Relaxed structures: LaB2C2

A uniaxial stress strained LaB2C2 along [110]. Positive strain is tensile. The atoms and the rest of the lattice relaxed, so that the only stress is the imposed one.

LaB2C2 (P4/mbm), +0.5% uniaxial strain along [110], relaxed in PBEsol (VASP):
{"group": "Cmmm", "cell": {"a": 7.6, "b": 7.649, "c": 3.909}, "sites": [["B", "4h", 0.1371, 0.5, 0.5], ["B", "4j", 0, 0.1376, 0.5], ["C", "4h", 0.1613, 0, 0.5], ["C", "4j", 0, 0.3385, 0.5], ["La", "4e", 0.25, 0.25, 0]]}

LaB2C2 (P4/mbm), +1% uniaxial strain along [110], relaxed in PBEsol (VASP):
{"group": "Cmmm", "cell": {"a": 7.589, "b": 7.687, "c": 3.905}, "sites": [["B", "4h", 0.1369, 0.5, 0.5], ["B", "4j", 0, 0.1379, 0.5], ["C", "4h", 0.1611, 0, 0.5], ["C", "4j", 0, 0.3384, 0.5], ["La", "4e", 0.25, 0.25, 0]]}

LaB2C2 (P4/mbm), +1.5% uniaxial strain along [110], relaxed in PBEsol (VASP):
{"group": "Cmmm", "cell": {"a": 7.58, "b": 7.725, "c": 3.901}, "sites": [["B", "4h", 0.1367, 0.5, 0.5], ["B", "4j", 0, 0.1381, 0.5], ["C", "4h", 0.161, 0, 0.5], ["C", "4j", 0, 0.3384, 0.5], ["La", "4e", 0.25, 0.25, 0]]}

LaB2C2 (P4/mbm), +1.5% uniaxial strain along [110], other dimensions held, relaxed in PBEsol (VASP):
{"group": "Cmmm", "cell": {"a": 7.61, "b": 7.725, "c": 3.912}, "sites": [["B", "4h", 0.137, 0.5, 0.5], ["B", "4j", 0, 0.1381, 0.5], ["C", "4h", 0.1609, 0, 0.5], ["C", "4j", 0, 0.3386, 0.5], ["La", "4e", 0.25, 0.25, 0]]}
